Relaxed structures: HfSiO4

In HfSiO4, one Si atom in 8 was replaced by Ge, In or Sn. All runs used one cell of 48 atoms, in which the atoms and the lattice relaxed.

Ge substituting for Si in HfSiO4 (I41/amd), 1 in 8, relaxed in r2SCAN:
{"group": "I-42m", "cell": {"a": 9.324, "c": 12.015}, "sites": [["Ge", "2a", 0, 0, 0], ["Hf", "4c", 0, 0.5, 0], ["Hf", "4e", 0, 0, 0.2534], ["Hf", "8i", 0.2488, 0.2488, 0.6273], ["O", "8i", 0.0923, 0.0923, 0.5892], ["O", "8i", 0.0951, 0.0951, 0.0991], ["O", "8i", 0.1574, 0.1574, 0.785], ["O", "8i", 0.1583, 0.1583, 0.2883], ["O", "16j", 0.0906, 0.4064, 0.6602], ["O", "16j", 0.1557, 0.3401, 0.9662], ["Si", "2b", 0, 0, 0.5], ["Si", "4d", 0, 0.5, 0.25], ["Si", "8i", 0.2488, 0.2488, 0.8764]]}

Ge substituting for Si in HfSiO4 (I41/amd), 1 in 8, relaxed in PBEsol:
{"group": "I-42m", "cell": {"a": 9.325, "c": 12.004}, "sites": [["Ge", "2a", 0, 0, 0], ["Hf", "4c", 0, 0.5, 0], ["Hf", "4e", 0, 0, 0.2535], ["Hf", "8i", 0.2489, 0.2489, 0.6272], ["O", "8i", 0.0924, 0.0924, 0.59], ["O", "8i", 0.095, 0.095, 0.1003], ["O", "8i", 0.1573, 0.1573, 0.7841], ["O", "8i", 0.1583, 0.1583, 0.2874], ["O", "16j", 0.0905, 0.4062, 0.6593], ["O", "16j", 0.1556, 0.34, 0.9671], ["Si", "2b", 0, 0, 0.5], ["Si", "4d", 0, 0.5, 0.25], ["Si", "8i", 0.2487, 0.2487, 0.8764]]}

Ge substituting for Si in HfSiO4 (I41/amd), 1 in 8, relaxed in r2SCAN+D3(BJ)-ATM:
{"group": "I-42m", "cell": {"a": 9.309, "c": 12.002}, "sites": [["Ge", "2a", 0, 0, 0], ["Hf", "4c", 0, 0.5, 0], ["Hf", "4e", 0, 0, 0.2534], ["Hf", "8i", 0.2488, 0.2488, 0.6273], ["O", "8i", 0.0923, 0.0923, 0.5892], ["O", "8i", 0.0952, 0.0952, 0.0991], ["O", "8i", 0.1573, 0.1573, 0.7851], ["O", "8i", 0.1582, 0.1582, 0.2883], ["O", "16j", 0.0906, 0.4063, 0.6602], ["O", "16j", 0.1556, 0.3401, 0.9662], ["Si", "2b", 0, 0, 0.5], ["Si", "4d", 0, 0.5, 0.25], ["Si", "8i", 0.2488, 0.2488, 0.8764]]}

Ge substituting for Si in HfSiO4 (I41/amd), 1 in 8, relaxed in HSE06:
{"group": "I-42m", "cell": {"a": 9.337, "c": 11.991}, "sites": [["Ge", "2a", 0, 0, 0], ["Hf", "4c", 0, 0.5, 0], ["Hf", "4e", 0, 0, 0.2534], ["Hf", "8i", 0.2489, 0.2489, 0.6273], ["O", "8i", 0.092, 0.092, 0.5895], ["O", "8i", 0.0948, 0.0948, 0.0993], ["O", "8i", 0.1577, 0.1577, 0.7849], ["O", "8i", 0.1586, 0.1586, 0.2881], ["O", "16j", 0.0903, 0.4067, 0.66], ["O", "16j", 0.1561, 0.3398, 0.9665], ["Si", "2b", 0, 0, 0.5], ["Si", "4d", 0, 0.5, 0.25], ["Si", "8i", 0.2488, 0.2488, 0.8765]]}

In substituting for Si in HfSiO4 (I41/amd), 1 in 8, spin-polarized, relaxed in r2SCAN:
{"group": "I-42m", "cell": {"a": 9.341, "c": 12.215}, "sites": [["Hf", "4c", 0, 0.5, 0], ["Hf", "4e", 0, 0, 0.2587], ["Hf", "8i", 0.2482, 0.2482, 0.6323], ["In", "2a", 0, 0, 0], ["O", "8i", 0.0929, 0.0929, 0.5871], ["O", "8i", 0.1006, 0.1006, 0.1189], ["O", "8i", 0.1579, 0.1579, 0.7858], ["O", "8i", 0.158, 0.158, 0.3002], ["O", "16j", 0.0871, 0.4039, 0.6611], ["O", "16j", 0.1503, 0.3349, 0.9692], ["Si", "2b", 0, 0, 0.5], ["Si", "4d", 0, 0.5, 0.25], ["Si", "8i", 0.246, 0.246, 0.8809]]}

In substituting for Si in HfSiO4 (I41/amd), 1 in 8, spin-polarized, relaxed in PBEsol:
{"group": "I-42m", "cell": {"a": 9.342, "c": 12.194}, "sites": [["Hf", "4c", 0, 0.5, 0], ["Hf", "4e", 0, 0, 0.2588], ["Hf", "8i", 0.2486, 0.2486, 0.6324], ["In", "2a", 0, 0, 0], ["O", "8i", 0.093, 0.093, 0.5879], ["O", "8i", 0.1003, 0.1003, 0.1193], ["O", "8i", 0.1575, 0.1575, 0.785], ["O", "8i", 0.1584, 0.1584, 0.2989], ["O", "16j", 0.087, 0.4037, 0.6601], ["O", "16j", 0.1503, 0.335, 0.9701], ["Si", "2b", 0, 0, 0.5], ["Si", "4d", 0, 0.5, 0.25], ["Si", "8i", 0.2457, 0.2457, 0.8809]]}

In substituting for Si in HfSiO4 (I41/amd), 1 in 8, spin-polarized, relaxed in r2SCAN+D3(BJ)-ATM:
{"group": "I-42m", "cell": {"a": 9.325, "c": 12.2}, "sites": [["Hf", "4c", 0, 0.5, 0], ["Hf", "4e", 0, 0, 0.2588], ["Hf", "8i", 0.2482, 0.2482, 0.6321], ["In", "2a", 0, 0, 0], ["O", "8i", 0.093, 0.093, 0.587], ["O", "8i", 0.1006, 0.1006, 0.1189], ["O", "8i", 0.1579, 0.1579, 0.3003], ["O", "8i", 0.1579, 0.1579, 0.7858], ["O", "16j", 0.0871, 0.4037, 0.6611], ["O", "16j", 0.1502, 0.3349, 0.9692], ["Si", "2b", 0, 0, 0.5], ["Si", "4d", 0, 0.5, 0.25], ["Si", "8i", 0.2459, 0.2459, 0.8808]]}

Sn substituting for Si in HfSiO4 (I41/amd), 1 in 8, relaxed in r2SCAN:
{"group": "I-42m", "cell": {"a": 9.342, "c": 12.157}, "sites": [["Hf", "4c", 0, 0.5, 0], ["Hf", "4e", 0, 0, 0.2587], ["Hf", "8i", 0.2475, 0.2475, 0.6318], ["O", "8i", 0.0925, 0.0925, 0.5878], ["O", "8i", 0.0992, 0.0992, 0.113], ["O", "8i", 0.1572, 0.1572, 0.7856], ["O", "8i", 0.1588, 0.1588, 0.2952], ["O", "16j", 0.0877, 0.4042, 0.6608], ["O", "16j", 0.1518, 0.336, 0.9682], ["Si", "2b", 0, 0, 0.5], ["Si", "4d", 0, 0.5, 0.25], ["Si", "8i", 0.247, 0.247, 0.8792], ["Sn", "2a", 0, 0, 0]]}

Sn substituting for Si in HfSiO4 (I41/amd), 1 in 8, relaxed in PBEsol:
{"group": "I-42m", "cell": {"a": 9.343, "c": 12.141}, "sites": [["Hf", "4c", 0, 0.5, 0], ["Hf", "4e", 0, 0, 0.2589], ["Hf", "8i", 0.2476, 0.2476, 0.6316], ["O", "8i", 0.0926, 0.0926, 0.5885], ["O", "8i", 0.099, 0.099, 0.1139], ["O", "8i", 0.1569, 0.1569, 0.7847], ["O", "8i", 0.159, 0.159, 0.2941], ["O", "16j", 0.0876, 0.404, 0.6598], ["O", "16j", 0.1516, 0.3358, 0.9692], ["Si", "2b", 0, 0, 0.5], ["Si", "4d", 0, 0.5, 0.25], ["Si", "8i", 0.2467, 0.2467, 0.8792], ["Sn", "2a", 0, 0, 0]]}

Sn substituting for Si in HfSiO4 (I41/amd), 1 in 8, relaxed in r2SCAN+D3(BJ)-ATM:
{"group": "I-42m", "cell": {"a": 9.326, "c": 12.143}, "sites": [["Hf", "4c", 0, 0.5, 0], ["Hf", "4e", 0, 0, 0.2587], ["Hf", "8i", 0.2475, 0.2475, 0.6318], ["O", "8i", 0.0926, 0.0926, 0.5877], ["O", "8i", 0.0992, 0.0992, 0.113], ["O", "8i", 0.1571, 0.1571, 0.7856], ["O", "8i", 0.1588, 0.1588, 0.2952], ["O", "16j", 0.0877, 0.404, 0.6608], ["O", "16j", 0.1516, 0.3359, 0.9682], ["Si", "2b", 0, 0, 0.5], ["Si", "4d", 0, 0.5, 0.25], ["Si", "8i", 0.2469, 0.2469, 0.8792], ["Sn", "2a", 0, 0, 0]]}

Sn substituting for Si in HfSiO4 (I41/amd), 1 in 8, relaxed in HSE06:
{"group": "I-42m", "cell": {"a": 9.355, "c": 12.129}, "sites": [["Hf", "4c", 0, 0.5, 0], ["Hf", "4e", 0, 0, 0.2586], ["Hf", "8i", 0.2477, 0.2477, 0.6318], ["O", "8i", 0.0921, 0.0921, 0.5881], ["O", "8i", 0.0989, 0.0989, 0.1127], ["O", "8i", 0.1574, 0.1574, 0.7856], ["O", "8i", 0.1592, 0.1592, 0.2948], ["O", "16j", 0.0876, 0.4046, 0.6606], ["O", "16j", 0.1522, 0.3358, 0.9685], ["Si", "2b", 0, 0, 0.5], ["Si", "4d", 0, 0.5, 0.25], ["Si", "8i", 0.2471, 0.2471, 0.8793], ["Sn", "2a", 0, 0, 0]]}
